Relaxed structures: InSbSe3

A uniaxial stress strained InSbSe3 along [100]. Positive strain is tensile. Indices refer to the conventional cell of the ordered crystal (Cmc21). The atoms and the rest of the lattice relaxed, so that the only stress is the imposed one.

InSbSe3 (Cmc21), relaxed in r2SCAN+D3(BJ) (our DFT code):
{"group": "Cmc2_1", "cell": {"a": 3.951, "b": 19.793, "c": 6.823}, "sites": [["In", "4a", 0, 0.1586, 0.9968], ["Sb", "4a", 0, 0.3515, 0.9925], ["Se", "4a", 0, 0.0749, 0.3253], ["Se", "4a", 0, 0.2542, 0.6477], ["Se", "4a", 0, 0.4168, 0.3365]]}

InSbSe3 (Cmc21), relaxed in r2SCAN+D4 (our DFT code):
{"group": "Cmc2_1", "cell": {"a": 3.953, "b": 19.924, "c": 6.843}, "sites": [["In", "4a", 0, 0.159, 0.9972], ["Sb", "4a", 0, 0.3509, 0.9926], ["Se", "4a", 0, 0.0759, 0.3255], ["Se", "4a", 0, 0.2544, 0.6474], ["Se", "4a", 0, 0.4158, 0.3361]]}

InSbSe3 (Cmc21), relaxed in LDA (CP2K):
{"group": "Cmc2_1", "cell": {"a": 3.941, "b": 19.208, "c": 6.746}, "sites": [["In", "4a", 0, 0.1558, 0.5052], ["Sb", "4a", 0, 0.3518, 0.5077], ["Se", "4a", 0, 0.0713, 0.175], ["Se", "4a", 0, 0.2534, 0.85], ["Se", "4a", 0, 0.4216, 0.1632]]}

InSbSe3 (Cmc21), -3% uniaxial strain along [100], relaxed in r2SCAN+D3(BJ) (our DFT code):
{"group": "Cmc2_1", "cell": {"a": 3.833, "b": 20.042, "c": 6.906}, "sites": [["In", "4a", 0, 0.1579, 0.0001], ["Sb", "4a", 0, 0.3505, 0.9923], ["Se", "4a", 0, 0.0749, 0.325], ["Se", "4a", 0, 0.2562, 0.6491], ["Se", "4a", 0, 0.4162, 0.3322]]}

InSbSe3 (Cmc21), -3% uniaxial strain along [100], relaxed in rVV10 (our DFT code):
{"group": "Cmc2_1", "cell": {"a": 3.928, "b": 19.998, "c": 7.073}, "sites": [["In", "4a", 0, 0.1537, 0.0012], ["Sb", "4a", 0, 0.3513, 0.9926], ["Se", "4a", 0, 0.0715, 0.3283], ["Se", "4a", 0, 0.2573, 0.6466], ["Se", "4a", 0, 0.4207, 0.3301]]}

InSbSe3 (Cmc21), -3% uniaxial strain along [100], relaxed in LDA (CP2K):
{"group": "Cmc2_1", "cell": {"a": 3.823, "b": 19.463, "c": 6.825}, "sites": [["In", "4a", 0, 0.1558, 0.998], ["Sb", "4a", 0, 0.3508, 0.9922], ["Se", "4a", 0, 0.0717, 0.3234], ["Se", "4a", 0, 0.2548, 0.6526], ["Se", "4a", 0, 0.4206, 0.3326]]}

InSbSe3 (Cmc21), -1.5% uniaxial strain along [100], relaxed in r2SCAN+D3(BJ) (our DFT code):
{"group": "Cmc2_1", "cell": {"a": 3.892, "b": 19.917, "c": 6.865}, "sites": [["In", "4a", 0, 0.1583, 0.9985], ["Sb", "4a", 0, 0.351, 0.9925], ["Se", "4a", 0, 0.0749, 0.3252], ["Se", "4a", 0, 0.2552, 0.6483], ["Se", "4a", 0, 0.4165, 0.3343]]}

InSbSe3 (Cmc21), -1.5% uniaxial strain along [100], relaxed in rVV10 (our DFT code):
{"group": "Cmc2_1", "cell": {"a": 3.989, "b": 19.864, "c": 7.031}, "sites": [["In", "4a", 0, 0.1543, 0.999], ["Sb", "4a", 0, 0.352, 0.9925], ["Se", "4a", 0, 0.0714, 0.3281], ["Se", "4a", 0, 0.2561, 0.6467], ["Se", "4a", 0, 0.421, 0.3325]]}

InSbSe3 (Cmc21), -1.5% uniaxial strain along [100], relaxed in LDA (CP2K):
{"group": "Cmc2_1", "cell": {"a": 3.882, "b": 19.336, "c": 6.786}, "sites": [["In", "4a", 0, 0.1558, 0.9965], ["Sb", "4a", 0, 0.3513, 0.9923], ["Se", "4a", 0, 0.0715, 0.3242], ["Se", "4a", 0, 0.2542, 0.6511], ["Se", "4a", 0, 0.4211, 0.3348]]}

InSbSe3 (Cmc21), +1.5% uniaxial strain along [100], relaxed in r2SCAN+D3(BJ) (our DFT code):
{"group": "Cmc2_1", "cell": {"a": 4.011, "b": 19.67, "c": 6.778}, "sites": [["In", "4a", 0, 0.1589, 0.9951], ["Sb", "4a", 0, 0.3521, 0.9925], ["Se", "4a", 0, 0.0748, 0.3254], ["Se", "4a", 0, 0.2532, 0.6473], ["Se", "4a", 0, 0.4172, 0.3386]]}

InSbSe3 (Cmc21), +1.5% uniaxial strain along [100], relaxed in rVV10 (our DFT code):
{"group": "Cmc2_1", "cell": {"a": 4.11, "b": 19.611, "c": 6.94}, "sites": [["In", "4a", 0, 0.1552, 0.5055], ["Sb", "4a", 0, 0.3535, 0.5078], ["Se", "4a", 0, 0.0711, 0.1726], ["Se", "4a", 0, 0.2535, 0.8524], ["Se", "4a", 0, 0.4218, 0.1628]]}

InSbSe3 (Cmc21), +1.5% uniaxial strain along [100], relaxed in LDA (CP2K):
{"group": "Cmc2_1", "cell": {"a": 4.0, "b": 19.084, "c": 6.706}, "sites": [["In", "4a", 0, 0.1557, 0.9931], ["Sb", "4a", 0, 0.3524, 0.9922], ["Se", "4a", 0, 0.0711, 0.3256], ["Se", "4a", 0, 0.2526, 0.6491], ["Se", "4a", 0, 0.4221, 0.3389]]}

InSbSe3 (Cmc21), +3% uniaxial strain along [100], relaxed in r2SCAN+D3(BJ) (our DFT code):
{"group": "Cmc2_1", "cell": {"a": 4.07, "b": 19.552, "c": 6.733}, "sites": [["In", "4a", 0, 0.1589, 0.9934], ["Sb", "4a", 0, 0.3527, 0.9923], ["Se", "4a", 0, 0.0747, 0.3255], ["Se", "4a", 0, 0.2521, 0.647], ["Se", "4a", 0, 0.4176, 0.3407]]}

InSbSe3 (Cmc21), +3% uniaxial strain along [100], relaxed in rVV10 (our DFT code):
{"group": "Cmc2_1", "cell": {"a": 4.171, "b": 19.495, "c": 6.893}, "sites": [["In", "4a", 0, 0.1553, 0.5078], ["Sb", "4a", 0, 0.3541, 0.5081], ["Se", "4a", 0, 0.071, 0.1728], ["Se", "4a", 0, 0.2523, 0.8518], ["Se", "4a", 0, 0.4222, 0.1607]]}

InSbSe3 (Cmc21), +3% uniaxial strain along [100], relaxed in r2SCAN+D4 (our DFT code):
{"group": "Cmc2_1", "cell": {"a": 4.072, "b": 19.675, "c": 6.752}, "sites": [["In", "4a", 0, 0.1594, 0.5064], ["Sb", "4a", 0, 0.3522, 0.5076], ["Se", "4a", 0, 0.0757, 0.1746], ["Se", "4a", 0, 0.2522, 0.8529], ["Se", "4a", 0, 0.4166, 0.1597]]}

InSbSe3 (Cmc21), +3% uniaxial strain along [100], relaxed in LDA (CP2K):
{"group": "Cmc2_1", "cell": {"a": 4.059, "b": 18.964, "c": 6.664}, "sites": [["In", "4a", 0, 0.1555, 0.9914], ["Sb", "4a", 0, 0.3529, 0.992], ["Se", "4a", 0, 0.0709, 0.3262], ["Se", "4a", 0, 0.2518, 0.6482], ["Se", "4a", 0, 0.4227, 0.341]]}

InSbSe3 (Cmc21), +3% uniaxial strain along [100], other dimensions held, relaxed in r2SCAN+D3(BJ) (our DFT code):
{"group": "Cmc2_1", "cell": {"a": 4.07, "b": 19.793, "c": 6.823}, "sites": [["In", "4a", 0, 0.1594, 0.9946], ["Sb", "4a", 0, 0.3512, 0.9924], ["Se", "4a", 0, 0.0771, 0.3257], ["Se", "4a", 0, 0.2528, 0.6474], ["Se", "4a", 0, 0.4153, 0.3387]]}

InSbSe3 (Cmc21), +3% uniaxial strain along [100], other dimensions held, relaxed in rVV10 (our DFT code):
{"group": "Cmc2_1", "cell": {"a": 4.171, "b": 19.733, "c": 6.987}, "sites": [["In", "4a", 0, 0.1556, 0.5062], ["Sb", "4a", 0, 0.3528, 0.5079], ["Se", "4a", 0, 0.0731, 0.1725], ["Se", "4a", 0, 0.2531, 0.8519], ["Se", "4a", 0, 0.4202, 0.1628]]}

InSbSe3 (Cmc21), +3% uniaxial strain along [100], other dimensions held, relaxed in LDA (CP2K):
{"group": "Cmc2_1", "cell": {"a": 4.059, "b": 19.208, "c": 6.748}, "sites": [["In", "4a", 0, 0.1563, 0.9923], ["Sb", "4a", 0, 0.3515, 0.9921], ["Se", "4a", 0, 0.0734, 0.3256], ["Se", "4a", 0, 0.2522, 0.6494], ["Se", "4a", 0, 0.4202, 0.3392]]}
